Relaxed structures: TaNbV2O10

In TaNbV2O10, one O atom in 20 (site 4 of 4) was replaced by N or Cl. All runs used one cell of 28 atoms, in which the atoms and the lattice relaxed.

N substituting for O (site 4 of 4) in TaNbV2O10 (P4), 1 in 20, spin-polarized, relaxed in PBEsol (VASP):
{"group": "I4", "cell": {"a": 9.607, "c": 8.071}, "sites": [["N", "2a", 0, 0, 0.3739], ["Nb", "2a", 0, 0, 0.1023], ["Nb", "2a", 0, 0, 0.606], ["O", "2a", 0, 0, 0.8789], ["O", "4b", 0, 0.5, 0.1221], ["O", "8c", 0.1437, 0.3529, 0.8682], ["O", "8c", 0.1442, 0.8529, 0.1324], ["O", "8c", 0.1442, 0.3534, 0.3681], ["O", "8c", 0.1442, 0.853, 0.632], ["Ta", "4b", 0, 0.5, 0.3955], ["V", "8c", 0.2499, 0.25, 0.7504]]}

Cl substituting for O (site 4 of 4) in TaNbV2O10 (P4), 1 in 20, spin-polarized, relaxed in PBEsol (VASP):
{"group": "I4", "cell": {"a": 9.504, "c": 8.747}, "sites": [["Cl", "2a", 0, 0, 0.3846], ["Nb", "2a", 0, 0, 0.0881], ["Nb", "2a", 0, 0, 0.6563], ["O", "2a", 0, 0, 0.877], ["O", "4b", 0, 0.5, 0.1052], ["O", "8c", 0.1426, 0.3516, 0.3606], ["O", "8c", 0.1431, 0.8563, 0.1279], ["O", "8c", 0.1436, 0.6473, 0.3602], ["O", "8c", 0.1448, 0.8537, 0.6475], ["Ta", "4b", 0, 0.5, 0.4011], ["V", "8c", 0.2454, 0.2455, 0.2491]]}
